Relaxed structures: Ti5Sn2

One point defect at a time was put into Ti5Sn2: Ti vacancy (site 3 of 3); Sn vacancy. The perfect cell has 28 atoms. Its lattice was held, and the atoms relaxed.

A neutral Ti vacancy (site 3 of 3) in Ti5Sn2 (C2/m), 28-atom cell, relaxed in r2SCAN:
27
Lattice="0 7.6075 0 0.7307 -3.8038 -6.8469 -9.7313 0 -0.0057" pbc="T T T"
Ti 0.669 0 -6.845
Ti -7.02 -1.839 -5.937
Ti -2.175 0 -5.909
Ti -7.02 1.839 -5.937
Ti -2.232 3.804 -5.914
Sn -0.226 -1.922 -4.963
Sn -0.226 1.922 -4.963
Sn -5.095 3.804 -4.978
Sn -5.094 0 -4.874
Ti -7.894 3.804 -4.037
Ti -3.041 -1.899 -3.926
Ti -7.908 0 -3.915
Ti -3.041 1.899 -3.926
Ti -1.098 0 -2.913
Ti -5.976 1.929 -2.85
Ti -1.099 3.804 -2.911
Ti -5.976 5.679 -2.85
Sn -3.953 0 -1.859
Sn -8.731 1.976 -1.915
Sn -3.862 3.804 -1.918
Sn -8.731 5.631 -1.915
Ti -6.846 0 -0.92
Ti -1.936 1.884 -0.944
Ti -1.936 5.723 -0.944
Ti -9.69 0 -0.077
Ti -4.903 2.011 -0.011
Ti -4.903 5.597 -0.011

A neutral Ti vacancy (site 3 of 3) in Ti5Sn2 (C2/m), 28-atom cell, relaxed in PBEsol:
27
Lattice="0 7.4892 0 0.7216 -3.7446 -6.8217 -9.6511 0 -0.01" pbc="T T T"
Ti 0.651 0 -6.805
Ti -6.974 -1.779 -5.945
Ti -2.173 0 -5.9
Ti -6.974 1.779 -5.945
Ti -2.244 3.745 -5.903
Sn -5.057 3.745 -4.964
Sn -0.231 -1.902 -4.938
Sn -0.231 1.902 -4.938
Sn -5.057 0 -4.818
Ti -7.808 3.745 -4.055
Ti -3.014 -1.869 -3.919
Ti -7.847 0 -3.902
Ti -3.014 1.869 -3.919
Ti -1.088 0 -2.902
Ti -1.089 3.745 -2.897
Ti -5.933 1.924 -2.822
Ti -5.933 5.565 -2.822
Sn -8.658 1.961 -1.922
Sn -3.802 3.745 -1.92
Sn -8.658 5.529 -1.922
Sn -3.92 0 -1.85
Ti -6.79 0 -0.911
Ti -1.901 1.844 -0.928
Ti -1.901 5.645 -0.928
Ti -9.595 0 -0.086
Ti -4.875 2.006 -0.017
Ti -4.875 5.483 -0.017

A neutral Sn vacancy in Ti5Sn2 (C2/m), 28-atom cell, relaxed in r2SCAN:
27
Lattice="0 7.6075 0 0.7307 -3.8038 -6.8469 -9.7313 0 -0.0057" pbc="T T T"
Ti 0.71 3.804 -6.815
Ti -4.207 -2.184 -6.657
Ti -4.207 2.184 -6.657
Ti -2.029 3.804 -5.99
Ti -6.943 -2.072 -5.852
Ti -2.279 0 -5.921
Ti -6.943 2.072 -5.852
Sn -0.22 -1.834 -4.976
Sn -5.076 0 -4.962
Sn -0.22 1.834 -4.976
Ti -3.026 -1.996 -3.984
Ti -7.863 0 -3.974
Ti -3.026 1.996 -3.984
Ti -8.022 3.804 -3.877
Ti -5.973 2.005 -2.98
Ti -5.973 5.603 -2.98
Ti -1.123 0 -2.907
Ti -1.067 3.804 -2.949
Sn -3.915 0 -1.957
Sn -8.776 1.874 -1.874
Sn -8.776 5.734 -1.874
Sn -4.006 3.804 -1.846
Ti -6.762 0 -1.13
Ti -1.983 1.96 -0.98
Ti -1.983 5.647 -0.98
Ti -6.813 3.804 -0.861
Ti -9.672 3.804 -0.043

A neutral Sn vacancy in Ti5Sn2 (C2/m), 28-atom cell, relaxed in PBEsol:
27
Lattice="0 7.4892 0 0.7216 -3.7446 -6.8217 -9.6511 0 -0.01" pbc="T T T"
Ti 0.69 3.745 -6.772
Ti -4.184 -2.169 -6.622
Ti -4.184 2.169 -6.622
Ti -2.014 3.745 -5.992
Ti -2.294 0 -5.899
Ti -6.88 -2.087 -5.827
Ti -6.88 2.087 -5.827
Sn -0.23 -1.788 -4.953
Sn -0.23 1.788 -4.953
Sn -5.044 0 -4.942
Ti -3.011 -1.986 -3.979
Ti -7.789 0 -3.974
Ti -3.011 1.986 -3.979
Ti -7.983 3.745 -3.863
Ti -5.925 2 -2.992
Ti -5.925 5.489 -2.992
Ti -1.121 0 -2.887
Ti -1.044 3.745 -2.945
Sn -3.879 0 -1.96
Sn -8.701 1.834 -1.869
Sn -8.701 5.655 -1.869
Sn -3.976 3.745 -1.823
Ti -6.681 0 -1.159
Ti -1.951 1.945 -0.971
Ti -1.951 5.545 -0.971
Ti -6.755 3.745 -0.845
Ti -9.576 3.745 -0.046
